CaSn2O5 (C2/c)

This crystal was derived from CaGe2O5 (C2/c) by replacing Ge by Sn.

The geometry is from HSE06 (VASP, 520 eV cutoff) under symmetry constraints. Single-point runs followed with mBJ (VASP). Values from r2SCAN (VASP) and the machine-learned potential SevenNet-l3i5 follow a separate relaxation.

Computing times, on virtual CPUs of a shared Intel Xeon server
Method | k-points | One run
HSE06 (VASP) | 3×3×3 | 14 min on 16 CPUs
r2SCAN (VASP) | 5×5×4 | 5.5 min on 4 CPUs
mBJ (VASP) | 5×5×4 | 11 min on 1 CPU
HSE06+BSE (VASP) | 5×5×4 | 39 min on 16 CPUs
SevenNet-l3i5 | n/a | under 1 s on 1 CPU
One run is the wall time to compute the 16-atom cell from scratch, at fixed geometry with those k-points, plus any analysis of its bands, orbitals and charges, which differs between methods. Semilocal runs correct the energies, forces and stresses of HSE06 (VASP) for a coarse k-mesh, and a single run's time leaves them out. The time of a method with +BSE in its name includes its semilocal bands and screening, but not the run whose gap it borrows.

A machine-learned potential finds that this structure, once disturbed, distorts and gains at least 49 meV per atom. The HSE06 k-mesh is coarse, which can put its gap about 0.05 eV off.

The crystal is monoclinic, C2/c (No. 15), with a = 6.955 Å, b = 9.462 Å, c = 7.503 Å, β = 113.6°. Its sites are O 4e (0, 0.078, 3/4), 8f (0.112, 0.204, 0.102), 8f (0.311, 0.046, 0.569); Ca 4e (0, 0.679, 1/4); Sn 4a (0, 0, 0), 4e (0, 0.320, 1/4). Ca has 7 O at 2.29 to 2.67 Å.

At 0 K, SevenNet-l3i5 finds it unstable, with imaginary vibration at the zone centre (down to 59i cm⁻¹).

Property | HSE06 | r2SCAN | SevenNet-l3i5 | mBJ
Band gap (eV) | 3.31 | 2.24 | n/a | 3.38
Formation energy (eV/atom) | −2.001 | −2.163 | −1.927 | n/a
Volume per atom (Å³) | 14.14 | 14.07 | 14.61 | n/a
Harmonic-mean electron mass (m_e) | n/a | 0.316 | n/a | 0.405
Harmonic-mean hole mass (m_e) | n/a | 2.23 | n/a | 2.59

In HSE06 the gap is direct; the valence edge is mainly O p; the conduction edge is mainly Sn s, O s and O p. Excitons were added by the Bethe-Salpeter equation (HSE06+BSE, in VASP), on r2SCAN bands moved rigidly to the gap of HSE06. The equation's k-mesh and limited bands can put its refractive index 5% off, or 10% near the absorption edge. HSE06's gap is often 1 to 3 eV too narrow in a wide-gap crystal, and about 1 eV in a thin film, which puts the excitons too low by as much, and an index up to 15% too high. In HSE06+BSE, the mean refractive index at 589 nm is 2.00.